Crystal record: Zr3AlC (Pm-3m)

Zr3AlC was derived from Sc3AlC (Pm-3m) by replacing Sc by Zr.

How was it computed?
We optimised the atoms and lattice with plane-wave r2SCAN in our DFT code, keeping the symmetry. For comparison we relaxed it with the hybrid HSE06 (our DFT code).

Computing times, on virtual CPUs of a shared AMD EPYC server
Method | k-points | One run
r2SCAN (our DFT code) | 9×9×9 | 26 s on 1 CPU
r2SCAN (VASP) | 9×9×9 | not given
MS2 (VASP) | 9×9×9 | not given
SCAN+rVV10 (VASP) | 9×9×9 | not given
HSE06 (our DFT code) | 7×7×7 | 43 s on 2 CPUs
HISS (our DFT code) | 7×7×7 | 48 s on 2 CPUs
One run is the wall time to compute the 5-atom cell from scratch, at fixed geometry with those k-points, plus any analysis of its bands, orbitals and charges, which differs between methods.

A machine-learned potential finds that this structure, once disturbed, distorts and gains at least 9 meV per atom. The formation energy's elemental references include diamond-cubic C. HSE06 tends to make a metal's bands too wide and its moments too large, so a GGA is often nearer to measurement.

Where are the atoms?
data_Zr3AlC
_symmetry_space_group_name_H-M 'Pm-3m'
_symmetry_Int_Tables_number 221
_cell_length_a 4.518
_cell_length_b 4.518
_cell_length_c 4.518
_cell_angle_alpha 90
_cell_angle_beta 90
_cell_angle_gamma 90
loop_
_atom_site_label
_atom_site_fract_x
_atom_site_fract_y
_atom_site_fract_z
C1 0.5 0.5 0.5
Al1 0 0 0
Zr1 0 0.5 0.5

What does the calculation predict?
Method | Formation energy (eV/atom) | Volume per atom (Å³)
r2SCAN | −0.635 | 18.45
HSE06 | −0.638 | 18.24

It has no band gap in r2SCAN, and the states at the Fermi level are mainly Zr d. It has none in HSE06 or HISS either.

What is known of its stability?
At 0 K, PBEsol in our DFT code finds no imaginary vibration at the zone centre, though the machine-learned potential PET-MAD-S 1.6 finds it unstable, with imaginary vibration in a supercell of 40 atoms (down to 30i cm⁻¹).